Relaxed structures: SrMgAg2In2

In SrMgAg2In2, a fraction x of the In atoms was replaced by Al. Every composition used one cell of 12 atoms with 4 of these sites, and the atoms and the lattice relaxed.

SrMgAg2In2 (C2/m), relaxed in r2SCAN (our DFT code):
{"group": "C2/m", "cell": {"a": 8.204, "b": 4.763, "c": 7.646, "beta": 90.14}, "sites": [["Ag", "4i", 0.1675, 0.5, 0.6757], ["In", "4i", 0.1668, 0.5, 0.2895], ["Mg", "2c", 0, 0, 0.5], ["Sr", "2a", 0, 0, 0]]}

SrMgAg2In2 (C2/m), relaxed in PBEsol (our DFT code):
{"group": "C2/m", "cell": {"a": 8.153, "b": 4.731, "c": 7.495, "beta": 90.18}, "sites": [["Ag", "4i", 0.1673, 0.5, 0.6772], ["In", "4i", 0.1669, 0.5, 0.2854], ["Mg", "2c", 0, 0, 0.5], ["Sr", "2a", 0, 0, 0]]}

SrMgAg2In2 (C2/m), relaxed in SOGGA (VASP):
{"group": "C2/m", "cell": {"a": 8.134, "b": 4.72, "c": 7.46, "beta": 90.17}, "sites": [["Ag", "4i", 0.1673, 0.5, 0.6771], ["In", "4i", 0.167, 0.5, 0.2859], ["Mg", "2c", 0, 0, 0.5], ["Sr", "2a", 0, 0, 0]]}

SrMgAg2In2 (C2/m), relaxed in r2SCAN+D4 (our DFT code):
{"group": "C2/m", "cell": {"a": 8.179, "b": 4.75, "c": 7.599, "beta": 90.15}, "sites": [["Ag", "4i", 0.1675, 0.5, 0.6764], ["In", "4i", 0.1668, 0.5, 0.2884], ["Mg", "2c", 0, 0, 0.5], ["Sr", "2a", 0, 0, 0]]}

SrMgAg2In2 (C2/m), relaxed in HSE06 (our DFT code):
{"group": "C2/m", "cell": {"a": 8.263, "b": 4.797, "c": 7.666, "beta": 90.16}, "sites": [["Ag", "4i", 0.1674, 0.5, 0.6777], ["In", "4i", 0.167, 0.5, 0.2898], ["Mg", "2c", 0, 0, 0.5], ["Sr", "2a", 0, 0, 0]]}

Sr2Mg2Ag4AlIn3 (Cm), relaxed in PBEsol (our DFT code):
{"group": "Cm", "cell": {"a": 17.025, "b": 4.668, "c": 8.077, "beta": 118.27}, "sites": [["Ag", "2a", 0.1581, 0, 0.8103], ["Ag", "2a", 0.1585, 0.5, 0.3378], ["Ag", "2a", 0.3332, 0, 0.6663], ["Ag", "2a", 0.3374, 0.5, 0.1716], ["Al", "2a", 0.1519, 0, 0.4815], ["In", "2a", 0.1434, 0.5, 0.9789], ["In", "2a", 0.3564, 0, 0.0235], ["In", "2a", 0.3596, 0.5, 0.5273], ["Mg", "2a", 0.2484, 0.5, 0.7481], ["Mg", "2a", 0.2489, 0, 0.2498], ["Sr", "2a", 0.0013, 0, 0.0072], ["Sr", "2a", 0.0028, 0.5, 0.4978]]}

Sr2Mg2Ag4AlIn3 (Cm), relaxed in SOGGA (VASP):
{"group": "Cm", "cell": {"a": 16.957, "b": 4.661, "c": 8.059, "beta": 118.32}, "sites": [["Ag", "2a", 0.1584, 0, 0.8116], ["Ag", "2a", 0.1593, 0.5, 0.3381], ["Ag", "2a", 0.3336, 0, 0.6664], ["Ag", "2a", 0.3374, 0.5, 0.1714], ["Al", "2a", 0.1519, 0, 0.4818], ["In", "2a", 0.1433, 0.5, 0.9786], ["In", "2a", 0.3557, 0, 0.0228], ["In", "2a", 0.3593, 0.5, 0.5269], ["Mg", "2a", 0.2484, 0.5, 0.748], ["Mg", "2a", 0.2488, 0, 0.2497], ["Sr", "2a", 0.0011, 0, 0.0073], ["Sr", "2a", 0.0027, 0.5, 0.4974]]}

Sr2Mg2Ag4AlIn3 (Cm), relaxed in r2SCAN+D4 (our DFT code):
{"group": "Cm", "cell": {"a": 17.207, "b": 4.686, "c": 8.102, "beta": 118.03}, "sites": [["Ag", "2a", 0.1585, 0.5, 0.3384], ["Ag", "2a", 0.1587, 0, 0.8105], ["Ag", "2a", 0.333, 0, 0.6662], ["Ag", "2a", 0.3371, 0.5, 0.1709], ["Al", "2a", 0.1535, 0, 0.4831], ["In", "2a", 0.1452, 0.5, 0.9807], ["In", "2a", 0.3552, 0, 0.0225], ["In", "2a", 0.358, 0.5, 0.5253], ["Mg", "2a", 0.248, 0.5, 0.7468], ["Mg", "2a", 0.2485, 0, 0.2502], ["Sr", "2a", 0.0014, 0, 0.0067], ["Sr", "2a", 0.0029, 0.5, 0.4986]]}

Sr2Mg2Ag4AlIn3 (Cm), relaxed in HSE06 (our DFT code):
{"group": "Cm", "cell": {"a": 17.349, "b": 4.733, "c": 8.179, "beta": 118.04}, "sites": [["Ag", "2a", 0.1584, 0, 0.8104], ["Ag", "2a", 0.1589, 0.5, 0.3386], ["Ag", "2a", 0.3329, 0, 0.6659], ["Ag", "2a", 0.3379, 0.5, 0.1719], ["Al", "2a", 0.1528, 0, 0.4823], ["In", "2a", 0.1458, 0.5, 0.9811], ["In", "2a", 0.3543, 0, 0.0216], ["In", "2a", 0.3576, 0.5, 0.5254], ["Mg", "2a", 0.2481, 0.5, 0.747], ["Mg", "2a", 0.2487, 0, 0.2505], ["Sr", "2a", 0.0015, 0, 0.0073], ["Sr", "2a", 0.0029, 0.5, 0.4981]]}

SrMgAg2AlIn (C2/m), relaxed in PBEsol (our DFT code):
{"group": "C2/m", "cell": {"a": 16.945, "b": 4.608, "c": 8.0, "beta": 117.96}, "sites": [["Ag", "4i", 0.0881, 0, 0.7403], ["Ag", "4i", 0.0908, 0.5, 0.2692], ["Al", "4i", 0.0964, 0, 0.4253], ["In", "4i", 0.1085, 0.5, 0.9438], ["Mg", "2a", 0, 0, 0], ["Mg", "2d", 0, 0.5, 0.5], ["Sr", "4i", 0.2482, 0.5, 0.7376]]}

SrMgAg2AlIn (C2/m), relaxed in SOGGA (VASP):
{"group": "C2/m", "cell": {"a": 16.88, "b": 4.602, "c": 7.981, "beta": 118.03}, "sites": [["Ag", "4i", 0.0881, 0, 0.7412], ["Ag", "4i", 0.0901, 0.5, 0.268], ["Al", "4i", 0.0963, 0, 0.4255], ["In", "4i", 0.1085, 0.5, 0.9437], ["Mg", "2a", 0, 0, 0], ["Mg", "2d", 0, 0.5, 0.5], ["Sr", "4i", 0.2483, 0.5, 0.7373]]}

SrMgAg2AlIn (C2/m), relaxed in r2SCAN+D4 (our DFT code):
{"group": "C2/m", "cell": {"a": 17.121, "b": 4.623, "c": 8.017, "beta": 117.75}, "sites": [["Ag", "4i", 0.0876, 0, 0.7395], ["Ag", "4i", 0.0907, 0.5, 0.2699], ["Al", "4i", 0.0952, 0, 0.4238], ["In", "4i", 0.1066, 0.5, 0.9423], ["Mg", "2a", 0, 0, 0], ["Mg", "2d", 0, 0.5, 0.5], ["Sr", "4i", 0.2482, 0.5, 0.7387]]}

SrMgAg2AlIn (C2/m), relaxed in HSE06 (our DFT code):
{"group": "C2/m", "cell": {"a": 17.259, "b": 4.668, "c": 8.093, "beta": 117.8}, "sites": [["Ag", "4i", 0.0873, 0, 0.7391], ["Ag", "4i", 0.0905, 0.5, 0.2694], ["Al", "4i", 0.0958, 0, 0.4243], ["In", "4i", 0.1063, 0.5, 0.9416], ["Mg", "2a", 0, 0, 0], ["Mg", "2d", 0, 0.5, 0.5], ["Sr", "4i", 0.2482, 0.5, 0.7381]]}

Sr2Mg2Ag4Al3In (Cm), relaxed in PBEsol (our DFT code):
{"group": "Cm", "cell": {"a": 16.884, "b": 4.568, "c": 7.898, "beta": 117.84}, "sites": [["Ag", "2a", 0.1573, 0, 0.4907], ["Ag", "2a", 0.1577, 0.5, 0.9904], ["Ag", "2a", 0.3367, 0.5, 0.4899], ["Ag", "2a", 0.3383, 0, 0.0178], ["Al", "2a", 0.1523, 0, 0.8191], ["Al", "2a", 0.1527, 0.5, 0.3201], ["Al", "2a", 0.3464, 0.5, 0.1762], ["In", "2a", 0.3586, 0, 0.6945], ["Mg", "2a", 0.2477, 0, 0.2484], ["Mg", "2a", 0.2484, 0.5, 0.7481], ["Sr", "2a", 0.001, 0.5, 0.4961], ["Sr", "2a", 0.0029, 0, 0.0087]]}

Sr2Mg2Ag4Al3In (Cm), relaxed in SOGGA (VASP):
{"group": "Cm", "cell": {"a": 16.826, "b": 4.562, "c": 7.885, "beta": 117.91}, "sites": [["Ag", "2a", 0.1579, 0, 0.4913], ["Ag", "2a", 0.1581, 0.5, 0.9909], ["Ag", "2a", 0.3368, 0.5, 0.4907], ["Ag", "2a", 0.338, 0, 0.0169], ["Al", "2a", 0.152, 0, 0.8189], ["Al", "2a", 0.1527, 0.5, 0.3201], ["Al", "2a", 0.3463, 0.5, 0.1763], ["In", "2a", 0.3582, 0, 0.6939], ["Mg", "2a", 0.2478, 0, 0.2483], ["Mg", "2a", 0.2485, 0.5, 0.7482], ["Sr", "2a", 0.0009, 0.5, 0.4958], ["Sr", "2a", 0.0027, 0, 0.0086]]}

Sr2Mg2Ag4Al3In (Cm), relaxed in r2SCAN+D4 (our DFT code):
{"group": "Cm", "cell": {"a": 17.056, "b": 4.581, "c": 7.912, "beta": 117.61}, "sites": [["Ag", "2a", 0.1575, 0, 0.4907], ["Ag", "2a", 0.1582, 0.5, 0.991], ["Ag", "2a", 0.3364, 0.5, 0.4892], ["Ag", "2a", 0.3381, 0, 0.0182], ["Al", "2a", 0.1541, 0, 0.8207], ["Al", "2a", 0.1544, 0.5, 0.3221], ["Al", "2a", 0.3451, 0.5, 0.1747], ["In", "2a", 0.3568, 0, 0.6929], ["Mg", "2a", 0.2473, 0, 0.2473], ["Mg", "2a", 0.2479, 0.5, 0.7482], ["Sr", "2a", 0.0011, 0.5, 0.4967], ["Sr", "2a", 0.003, 0, 0.0082]]}

Sr2Mg2Ag4Al3In (Cm), relaxed in HSE06 (our DFT code):
{"group": "Cm", "cell": {"a": 17.187, "b": 4.624, "c": 7.985, "beta": 117.67}, "sites": [["Ag", "2a", 0.1623, 0.5, 0.9824], ["Ag", "2a", 0.1638, 0, 0.511], ["Ag", "2a", 0.3411, 0, 0.0084], ["Ag", "2a", 0.3421, 0.5, 0.5087], ["Al", "2a", 0.1539, 0, 0.8245], ["Al", "2a", 0.3462, 0, 0.6785], ["Al", "2a", 0.3468, 0.5, 0.1798], ["In", "2a", 0.1436, 0.5, 0.3077], ["Mg", "2a", 0.252, 0, 0.2515], ["Mg", "2a", 0.2526, 0.5, 0.7526], ["Sr", "2a", 0.4969, 0.5, 0.9915], ["Sr", "2a", 0.4987, 0, 0.5034]]}

SrMgAg2Al2 (C2/m), relaxed in r2SCAN (our DFT code):
{"group": "C2/m", "cell": {"a": 7.832, "b": 4.546, "c": 7.569, "beta": 90.01}, "sites": [["Ag", "4i", 0.1676, 0.5, 0.6809], ["Al", "4i", 0.1667, 0.5, 0.3094], ["Mg", "2c", 0, 0, 0.5], ["Sr", "2a", 0, 0, 0]]}

SrMgAg2Al2 (C2/m), relaxed in PBEsol (our DFT code):
{"group": "C2/m", "cell": {"a": 7.798, "b": 4.523, "c": 7.442, "beta": 90.01}, "sites": [["Ag", "4i", 0.1675, 0.5, 0.6822], ["Al", "4i", 0.1666, 0.5, 0.3053], ["Mg", "2c", 0, 0, 0.5], ["Sr", "2a", 0, 0, 0]]}

SrMgAg2Al2 (C2/m), relaxed in SOGGA (VASP):
{"group": "C2/m", "cell": {"a": 7.787, "b": 4.518, "c": 7.412, "beta": 90.02}, "sites": [["Ag", "4i", 0.1675, 0.5, 0.6816], ["Al", "4i", 0.1667, 0.5, 0.3054], ["Mg", "2c", 0, 0, 0.5], ["Sr", "2a", 0, 0, 0]]}

SrMgAg2Al2 (C2/m), relaxed in r2SCAN+D4 (our DFT code):
{"group": "C2/m", "cell": {"a": 7.806, "b": 4.533, "c": 7.531, "beta": 90.01}, "sites": [["Ag", "4i", 0.1677, 0.5, 0.6816], ["Al", "4i", 0.1667, 0.5, 0.3089], ["Mg", "2c", 0, 0, 0.5], ["Sr", "2a", 0, 0, 0]]}

SrMgAg2Al2 (C2/m), relaxed in HSE06 (our DFT code):
{"group": "C2/m", "cell": {"a": 7.879, "b": 4.573, "c": 7.58, "beta": 90.01}, "sites": [["Ag", "4i", 0.1676, 0.5, 0.6803], ["Al", "4i", 0.1668, 0.5, 0.307], ["Mg", "2c", 0, 0, 0.5], ["Sr", "2a", 0, 0, 0]]}
